Relaxed structures: In3ScO6

The Sc and In atoms of In3ScO6 were arranged in different patterns on the sites that they share. All patterns used one cell of 20 atoms with 8 of these sites, and the atoms and the lattice relaxed.

In3ScO6 (R-3), R-3 order with 50% unlike pairs, relaxed in PBE (VASP):
{"group": "R-3", "cell": {"a": 5.523, "c": 29.435}, "sites": [["In", "6c", 0, 0, 0.1787], ["In", "6c", 0, 0, 0.3214], ["In", "6c", 0, 0, 0.4282], ["O", "18f", 0.0026, 0.7082, 0.8759], ["O", "18f", 0.011, 0.3082, 0.6249], ["Sc", "6c", 0, 0, 0.0721]]}

In3ScO6 (R32), relaxed in PBE (VASP):
{"group": "R32", "cell": {"a": 5.522, "c": 29.447}, "sites": [["In", "6c", 0, 0, 0.054], ["In", "6c", 0, 0, 0.1962], ["In", "6c", 0, 0, 0.3029], ["O", "9d", 0, 0.296, 0], ["O", "9e", 0, 0.2891, 0.5], ["O", "18f", 0.0112, 0.7029, 0.2494], ["Sc", "6c", 0, 0, 0.4475]]}

In3ScO6 (R-3), R-3 order with 12% unlike pairs, relaxed in PBE (VASP):
{"group": "R-3", "cell": {"a": 5.526, "c": 29.359}, "sites": [["In", "6c", 0, 0, 0.0724], ["In", "6c", 0, 0, 0.3216], ["In", "6c", 0, 0, 0.43], ["O", "18f", 0.0004, 0.2962, 0.6244], ["O", "18f", 0.0095, 0.7054, 0.8733], ["Sc", "6c", 0, 0, 0.1773]]}
